Relaxed structures: Fe7W

Shear strain was applied to Fe7W between [110] and [001]. The strain is the decrease of the right angle between them, in hundredths of a radian. Only the atoms relaxed in the strained cells.

Fe7W (Im-3m), spin-polarized, relaxed in PBEsol (GPAW):
{"group": "Im-3m", "cell": {"a": 5.704}, "sites": [["Fe", "6b", 0, 0, 0.5], ["Fe", "8c", 0.25, 0.25, 0.25], ["W", "2a", 0, 0, 0]]}

Fe7W (Im-3m), spin-polarized, relaxed in PW91 (VASP):
{"group": "Im-3m", "cell": {"a": 5.76}, "sites": [["Fe", "6b", 0, 0, 0.5], ["Fe", "8c", 0.25, 0.25, 0.25], ["W", "2a", 0, 0, 0]]}

Fe7W (Im-3m), spin-polarized, relaxed in LDA (SIESTA):
{"group": "Im-3m", "cell": {"a": 5.626}, "sites": [["Fe", "6b", 0, 0, 0.5], ["Fe", "8c", 0.25, 0.25, 0.25], ["W", "2a", 0, 0, 0]]}

Fe7W (Im-3m), +0.75% shear strain between [110] and [001], spin-polarized, relaxed in PBEsol (GPAW):
{"group": "C2/m", "cell": {"a": 5.704, "b": 8.067, "c": 4.923, "beta": 124.98}, "sites": [["Fe", "2b", 0, 0.5, 0], ["Fe", "2c", 0, 0, 0.5], ["Fe", "2d", 0, 0.5, 0.5], ["Fe", "4e", 0.25, 0.25, 0], ["Fe", "4f", 0.25, 0.25, 0.5], ["W", "2a", 0, 0, 0]]}

Fe7W (Im-3m), +0.75% shear strain between [110] and [001], spin-polarized, relaxed in PW91 (VASP):
{"group": "C2/m", "cell": {"a": 5.76, "b": 8.146, "c": 4.971, "beta": 124.98}, "sites": [["Fe", "2b", 0, 0.5, 0], ["Fe", "2c", 0, 0, 0.5], ["Fe", "2d", 0, 0.5, 0.5], ["Fe", "4e", 0.25, 0.25, 0], ["Fe", "4f", 0.25, 0.25, 0.5], ["W", "2a", 0, 0, 0]]}

Fe7W (Im-3m), +0.75% shear strain between [110] and [001], spin-polarized, relaxed in LDA (SIESTA):
{"group": "C2/m", "cell": {"a": 5.626, "b": 7.956, "c": 4.855, "beta": 124.98}, "sites": [["Fe", "2b", 0, 0.5, 0], ["Fe", "2c", 0, 0, 0.5], ["Fe", "2d", 0, 0.5, 0.5], ["Fe", "4e", 0.25, 0.25, 0], ["Fe", "4f", 0.25, 0.25, 0.5], ["W", "2a", 0, 0, 0]]}

Fe7W (Im-3m), +1.5% shear strain between [110] and [001], spin-polarized, relaxed in PBEsol (GPAW):
{"group": "C2/m", "cell": {"a": 5.705, "b": 8.067, "c": 4.905, "beta": 124.69}, "sites": [["Fe", "2b", 0, 0.5, 0], ["Fe", "2c", 0, 0, 0.5], ["Fe", "2d", 0, 0.5, 0.5], ["Fe", "4e", 0.25, 0.25, 0], ["Fe", "4f", 0.25, 0.25, 0.5], ["W", "2a", 0, 0, 0]]}

Fe7W (Im-3m), +1.5% shear strain between [110] and [001], spin-polarized, relaxed in PW91 (VASP):
{"group": "C2/m", "cell": {"a": 5.761, "b": 8.146, "c": 4.953, "beta": 124.69}, "sites": [["Fe", "2b", 0, 0.5, 0], ["Fe", "2c", 0, 0, 0.5], ["Fe", "2d", 0, 0.5, 0.5], ["Fe", "4e", 0.25, 0.25, 0], ["Fe", "4f", 0.25, 0.25, 0.5], ["W", "2a", 0, 0, 0]]}

Fe7W (Im-3m), +1.5% shear strain between [110] and [001], spin-polarized, relaxed in LDA (SIESTA):
{"group": "C2/m", "cell": {"a": 5.626, "b": 7.956, "c": 4.838, "beta": 124.69}, "sites": [["Fe", "2b", 0, 0.5, 0], ["Fe", "2c", 0, 0, 0.5], ["Fe", "2d", 0, 0.5, 0.5], ["Fe", "4e", 0.25, 0.25, 0], ["Fe", "4f", 0.25, 0.25, 0.5], ["W", "2a", 0, 0, 0]]}

Fe7W (Im-3m), +2.25% shear strain between [110] and [001], spin-polarized, relaxed in PBEsol (GPAW):
{"group": "C2/m", "cell": {"a": 5.705, "b": 8.067, "c": 4.888, "beta": 124.4}, "sites": [["Fe", "2b", 0, 0.5, 0], ["Fe", "2c", 0, 0, 0.5], ["Fe", "2d", 0, 0.5, 0.5], ["Fe", "4e", 0.25, 0.25, 0], ["Fe", "4f", 0.25, 0.25, 0.5], ["W", "2a", 0, 0, 0]]}

Fe7W (Im-3m), +2.25% shear strain between [110] and [001], spin-polarized, relaxed in PW91 (VASP):
{"group": "C2/m", "cell": {"a": 5.761, "b": 8.146, "c": 4.936, "beta": 124.4}, "sites": [["Fe", "2b", 0, 0.5, 0], ["Fe", "2c", 0, 0, 0.5], ["Fe", "2d", 0, 0.5, 0.5], ["Fe", "4e", 0.25, 0.25, 0], ["Fe", "4f", 0.25, 0.25, 0.5], ["W", "2a", 0, 0, 0]]}

Fe7W (Im-3m), +2.25% shear strain between [110] and [001], spin-polarized, relaxed in LDA (SIESTA):
{"group": "C2/m", "cell": {"a": 5.626, "b": 7.956, "c": 4.82, "beta": 124.4}, "sites": [["Fe", "2b", 0, 0.5, 0], ["Fe", "2c", 0, 0, 0.5], ["Fe", "2d", 0, 0.5, 0.5], ["Fe", "4e", 0.25, 0.25, 0], ["Fe", "4f", 0.25, 0.25, 0.5], ["W", "2a", 0, 0, 0]]}
